Computed properties of As3RuSc2O9 (P-3m1)

As3RuSc2O9 was modelled from Bi3RuFe2O9 (P-3m1; itself made from BiFeO3 by substitution) by replacing Fe by Sc, then replacing Bi by As.

Method
The geometry is from r2SCAN (our DFT code, 500 eV cutoff) under symmetry constraints. Values from the hybrid HSE06 (our DFT code) and PBEsol (our DFT code) follow a separate relaxation.

Computing times, on virtual CPUs of a shared AMD EPYC server
Method | k-points | One run
r2SCAN (our DFT code) | 6×6×4 | 1.7 min on 1 CPU
r2SCAN (VASP) | 6×6×4 | not given
PBEsol (our DFT code) | 6×6×4 | 63 s on 1 CPU
r2SCAN (our DFT code, second run) | 6×6×4 | 1.9 min on 2 CPUs
HSEsol (our DFT code) | 6×6×4 | 60 s on 8 CPUs
HSE06 (our DFT code) | 6×6×4 | 88 s on 8 CPUs
HSE06 (VASP) | 4×4×3 | not given
PBEsol+DMFT (w2dynamics) | 8×8×6 | not given
One run is the wall time to compute the 15-atom cell from scratch, at fixed geometry with those k-points, plus any analysis of its bands, orbitals and charges, which differs between methods. DMFT's k-points and times are for primitive cells, which can have fewer atoms, and one run covers its bands and all the iterations of its loop.

A machine-learned potential finds that this structure, once disturbed, distorts and gains at least 437 meV per atom. r2SCAN tends to overstate a metal's moments. HSE06 tends to make a metal's bands too wide and its moments too large, so a GGA is often nearer to measurement. The density of states is a broadened average over interpolated bands, and can be 20% or more from the value at the Fermi level itself. The spins were started parallel, and another order may lie lower.

Properties
Property | r2SCAN | HSE06 | PBEsol
Formation energy (eV/atom) | −1.389 | −1.241 | −1.364
Spin moment per atom (μB) | 0.10 | 0.09 | 0.11
Volume per atom (Å³) | 13.16 | 13.32 | 12.65
Density of states within 0.4 eV of E_F (states/eV per atom) | 0.27 | 0.15 | 0.38

It has no band gap in r2SCAN. It has none in HSEsol or HSE06 either. Dynamical mean-field theory (PBEsol+DMFT in w2dynamics; U = 4.8 eV and J = 0.62 eV on Ru d; a static U of 2 eV on As p and 8 eV on O p) describes the paramagnet at 600 K. Such results depend on U and J, and some true Mott insulators stay metals. The paramagnet is a bad metal, in which d electrons of Ru scatter too strongly to form quasiparticles, so it has no mass enhancement. It has unscreened d moments of up to 2.1 μB.

Stability
At 0 K, the machine-learned potential MACE-MPA-0 finds it unstable, with imaginary vibration at the zone centre (down to 317i cm⁻¹).

Structure
The crystal is trigonal (P-3m1). Its primitive cell in POSCAR format:
As3RuSc2O9
1.0
5.7455 0 0
-2.8727 4.9757 0
0 0 6.9033
O Sc Ru As
9 2 1 3
Direct
0.2958 0.1479 0.1769
0.8521 0.1479 0.1769
0.8521 0.7042 0.1769
0 0.5 0.5
0.5 0.5 0.5
0.5 0 0.5
0.7042 0.8521 0.8231
0.1479 0.8521 0.8231
0.1479 0.2958 0.8231
0.6667 0.3333 0.2535
0.3333 0.6667 0.7465
0 0 0
0.6667 0.3333 0.6596
0.3333 0.6667 0.3404
0 0 0.5